Crystal record: Eu2YCo13C2 (P6/mmm)

The starting structure is that of Y3Co13B2 (P6/mmm), with the Y on one of its sites replaced by Eu, and B replaced by C.

Method
VASP relaxed the atoms and the lattice in PBE+U, with PBE PAW potentials (C, Co, Y_sv, Eu), a 520 eV cutoff, Gaussian smearing of 0.1 eV, U = 6 eV on Eu f and 6×6×3 k-points along the computed cell's own vectors. The spins are collinear and spin–orbit coupling is left out, so no moment has an orbital part. An atom's moment is the part within a sphere round it, so the atoms' moments needn't add up to the cell's. In a test, such moments on V to Ni lay typically 0.2 to 0.4 μB from measured ordered moments. In a test, a search of spin orders like the one below ended with antiparallel spins for three in four known antiferromagnets, and with parallel ones for seven in eight ferromagnets.

Computing times, on virtual CPUs of a shared Intel Xeon server
Method | k-points | Work | Runs | Total CPU time
PBE+U (VASP) | 6×6×3 | 1 cell of 18 atoms, relaxed | 3 | 11 h
A total includes any relaxation, mostly from another method's geometry, and further runs for band edges, spin states, other properties or references, whose cells and meshes can differ.

The PBE+U formation energy is against the pure elements, each relaxed by the same method, and has no fitted corrections. In a test on known compounds, such values lay typically 0.05 eV per atom from measured enthalpies, and over 0.18 in one case of ten. It doesn't show whether the crystal is stable against other compounds.

Structure
The crystal is hexagonal (P6/mmm). Its 18-atom cell in POSCAR format:
Eu2YCo13C2
1.0
5.0591 0 0
-2.5296 4.3813 0
0 0 10.5602
C Co Y Eu
2 13 1 2
Direct
0.3333 0.6667 0
0.6667 0.3333 0
0 0.5 0.123
0.5 0 0.123
0.5 0.5 0.123
0 0.5 0.877
0.5 0 0.877
0.5 0.5 0.877
0.3333 0.6667 0.3155
0.6667 0.3333 0.3155
0.6667 0.3333 0.6845
0.3333 0.6667 0.6845
0 0.5 0.5
0.5 0 0.5
0.5 0.5 0.5
0 0 0
0 0 0.3204
0 0 0.6796

Spin moments in μB, in the same order of atoms:
PBE+U: 0.02 0.02 −0.53 −0.53 −0.53 −0.53 −0.53 −0.53 −1.72 −1.72 −1.72 −1.72 −1.60 −1.60 −1.60 0.17 6.69 6.69

Results
Net spin moment of the 18-atom cell: PBE+U gives 0.07 μB
Formation energy: PBE+U gives 0.004 eV/atom
Volume: PBE+U gives 13.00 Å³ per atom

In PBE+U the state given has antiparallel spins that cancel, and no gap or one of under 0.1 eV. Its spins started with sizes of 2.5 μB on Co and 7 μB on Eu. The crystal was first relaxed from a start with the spin of Eu opposed to those of the 3d metals, and one other pattern of signs was then tried at that geometry. The first state is the one given. The other had parallel spins, with a net moment of 27.89 μB for this cell, and lay 41 meV per atom of Co or Eu above it. An order that wasn't tried may lie lower. The relaxation kept the symmetry of the atoms and their starting spins. Any distortions of under 0.02 Å were then averaged out.